Relaxed structures: ZnLa2TiO6

One point defect at a time was put into ZnLa2TiO6: O vacancy; La vacancy; Zn-on-La antisite. The perfect cell has 30 atoms. Its lattice was held, and the atoms relaxed.

A neutral O vacancy in ZnLa2TiO6 (R-3), 30-atom cell, relaxed in PBE (VASP):
29
Lattice="2.8379 -4.9154 0 5.6759 0 0 0 0 13.554" pbc="T T T"
La 5.673 -3.318 0.987
O 3.3 -3.426 1.202
O 1.075 -1.198 1.186
O 4.089 -0.415 1.197
Zn 2.811 -1.675 2.228
La 5.622 -0.058 3.229
O 7.125 -2.923 3.383
O 4.336 -2.158 3.637
O 2.294 -0.014 3.561
Ti 5.677 -3.286 4.486
La 2.796 -1.537 5.61
O 6.67 -4.406 5.741
O 6.022 -1.827 5.736
Zn 3.214 -4.56 6.38
La 5.808 -3.203 7.845
O 2.509 -3.159 7.886
O 1.771 -0.418 7.964
O 4.507 -1.193 8.063
Ti 2.925 -1.598 8.984
La 0.042 -0.008 9.941
O 1.242 -2.053 10.115
O 3.916 -2.822 10.237
O 3.314 -0.121 10.251
Zn 5.686 -3.279 11.236
La 2.845 -1.664 12.273
O 4.425 -4.531 12.516
O 5.23 -1.619 12.518
O 7.336 -3.742 12.551
Ti 5.679 -0.026 13.512

A neutral La vacancy in ZnLa2TiO6 (R-3), 30-atom cell, spin-polarized, relaxed in PBE (VASP):
29
Lattice="2.8379 -4.9154 0 5.6759 0 0 0 0 13.554" pbc="T T T"
La 5.676 -3.277 1.105
O 3.264 -3.383 1.22
O 1.114 -1.136 1.22
O 4.135 -0.397 1.22
Zn 2.838 -1.638 2.235
La 0 0 3.35
O 5.267 -4.86 3.415
O 7.251 -2.84 3.415
O 4.51 -2.132 3.415
Ti 5.676 -3.277 4.55
O 6.857 -4.42 5.585
O 4.095 -3.728 5.585
O 6.076 -1.682 5.585
La 2.838 -1.638 5.671
Zn 0 0 6.865
O 2.376 -3.12 7.748
O 4.352 -1.297 7.748
O 1.785 -0.498 7.748
La 5.676 -3.277 8.072
Ti 2.838 -1.638 8.98
O 4.092 -2.594 10.121
O 1.383 -2.246 10.121
O 3.039 -0.075 10.121
Zn 5.676 -3.277 11.302
La 2.838 -1.638 12.182
O 4.489 -4.469 12.617
O 7.302 -3.709 12.617
O 5.237 -1.653 12.617
Ti 0 0 13.483

A neutral Zn-on-La antisite in ZnLa2TiO6 (R-3), 30-atom cell, spin-polarized, relaxed in PBE (VASP):
30
Lattice="2.8379 -4.9154 0 5.6759 0 0 0 0 13.554" pbc="T T T"
O 3.276 -3.359 1.145
La 5.676 -3.277 1.076
O 1.129 -1.158 1.145
O 4.109 -0.399 1.145
Zn 2.838 -1.638 2.252
O 5.24 -4.852 3.414
O 7.258 -2.866 3.414
O 4.529 -2.112 3.414
La 0 0 3.37
Ti 5.676 -3.277 4.527
O 6.832 -4.429 5.62
O 4.1 -3.702 5.62
O 6.096 -1.7 5.62
La 2.838 -1.638 5.688
Zn 0 0 6.87
O 2.341 -3.112 7.826
O 4.363 -1.332 7.826
O 1.81 -0.471 7.826
La 5.676 -3.277 7.911
Ti 2.838 -1.638 9.029
O 3.767 -3.072 10.135
O 1.132 -1.726 10.135
O 3.615 -0.117 10.135
Zn 0 0 10.251
Zn 5.676 -3.277 11.232
La 2.838 -1.638 12.354
O 4.478 -4.496 12.534
O 7.331 -3.705 12.534
O 5.219 -1.63 12.534
Ti 0 0 13.508
